Sr2La2GeSi3 (Pm)

This crystal was derived from Ba4GeSi3 (Pmm2) by replacing Ba by La, then making a 2 + 2 superlattice of La and Sr (100) planes (on the ordered crystal's own axes).

The geometry is from r2SCAN (our DFT code, 500 eV cutoff) under symmetry constraints. Values from the hybrid HSE06 (our DFT code) and PBEsol (our DFT code) follow a separate relaxation.

Computing times, on virtual CPUs of a shared AMD EPYC server
Method | k-points | One run
r2SCAN (our DFT code) | 7×4×3 | 3.8 min on 1 CPU
r2SCAN (VASP) | 7×4×3 | not given
PBEsol (our DFT code) | 7×4×3 | 2.4 min on 1 CPU
HSE12s+SOC (our DFT code) | 7×4×3 | 9.5 min on 16 CPUs
HSE06 (our DFT code) | 7×4×3 | 2 min on 8 CPUs
One run is the wall time to compute the 16-atom cell from scratch, at fixed geometry with those k-points, plus any analysis of its bands, orbitals and charges, which differs between methods.

HSE06 tends to make a metal's bands too wide and its moments too large, so a GGA is often nearer to measurement. The density of states is a broadened average over interpolated bands, and can be 20% or more from the value at the Fermi level itself.

Property | Method and value
Formation energy (eV/atom) | r2SCAN gives −0.687, HSE06 gives −0.663, PBEsol gives −0.655
Volume per atom (Å³) | r2SCAN gives 26.89, HSE06 gives 26.73, PBEsol gives 25.85
Density of states within 0.4 eV of E_F (states/eV per atom) | r2SCAN gives 0.60, HSE06 gives 0.52, PBEsol gives 0.63

It has no band gap in r2SCAN. It has none in HSE12s+SOC or HSE06 either.

At 0 K, the machine-learned potential PET-MAD-S 1.6 finds no imaginary vibration in a supercell of 64 atoms.

Monoclinic, Pm (No. 6), with a = 8.108 Å, b = 4.659 Å, c = 11.389 Å, β = 90.2°
Si 1b (0.994, 1/2, 0.7996), 1b (0.505, 1/2, 0.7956), 1a (0.257, 0, 0.4302), 1a (0.744, 0, 0.4341), 1b (0.256, 1/2, 0.9263), 1b (0.745, 1/2, 0.9309)
Ge 1a (0.995, 0, 0.2958), 1a (0.504, 0, 0.2907)
Sr 1a (0.002, 0, 0.0027), 1b (0.002, 1/2, 0.5045), 1a (0.248, 0, 0.7217), 1b (0.248, 1/2, 0.2221)
La 1a (0.500, 0, 0.0007), 1b (0.500, 1/2, 0.5040), 1a (0.750, 0, 0.7231), 1b (0.751, 1/2, 0.2232)